Tetragonal Ga5N2P2Sb from first principles

This crystal was built from In5N2P2Sb (I-4m2; itself made from InP by substitution) by replacing In by Ga.

Method
VASP relaxed the cell in r2SCAN, with PBE PAW potentials (N, P, Ga_d, Sb), a 520 eV cutoff, Gaussian smearing of 0.1 eV. A copy was also relaxed with PBEsol (VASP) and the machine-learned potential PET-OMat-S.

Computing times, on virtual CPUs of a shared Intel Xeon server
Method | k-points | One run
r2SCAN (VASP) | 8×8×8 | 3.2 min on 4 CPUs
PBEsol (VASP) | 8×8×8 | 3.3 min on 2 CPUs
mBEEF (VASP) | 8×8×8 | 7.1 min on 2 CPUs
revTPSS (VASP) | 8×8×8 | 27 min on 2 CPUs
HSE06 (VASP) | 8×8×8 | 2.3 h on 16 CPUs
PET-OMat-S | n/a | under 1 s on 1 CPU
One run is the wall time to compute the 10-atom cell from scratch, at fixed geometry with those k-points, plus any analysis of its bands, orbitals and charges, which differs between methods. HSE06 (VASP) takes its exact exchange from every second k-point along each axis.

The formation energy's elemental references include orthorhombic P. The density of states is a broadened average over interpolated bands, and can be 20% or more from the value at the Fermi level itself.

Structure
The crystal is tetragonal, I-4m2 (No. 119), with a = 3.645 Å, c = 26.739 Å. Its sites are N 4f (1/2, 0, 0.1442); P 4f (0, 1/2, 0.0531); Ga 4e (0, 0, 0.1063), 4e (0, 0, 0.3208), 2b (0, 0, 1/2); Sb 2c (0, 1/2, 1/4).

Properties
Property | Method and value
Formation energy (eV/atom) | r2SCAN gives −0.184, PBEsol gives −0.135, PET-OMat-S gives −0.122
Volume per atom (Å³) | r2SCAN gives 17.76, PBEsol gives 17.61, PET-OMat-S gives 18.31
Bulk modulus (GPa) | PET-OMat-S gives 82
Density of states at E_F (states/eV per atom) | r2SCAN gives 0.13, PBEsol gives 0.12

It has no band gap in r2SCAN. It has none in HSE06 either. With 11×11×11 k-points in place of 8×8×8, r2SCAN gives a density of states at E_F of 0.19 states/eV per atom.

Stability
At 0 K, PET-OMat-S finds no imaginary vibration in a supercell of 40 atoms.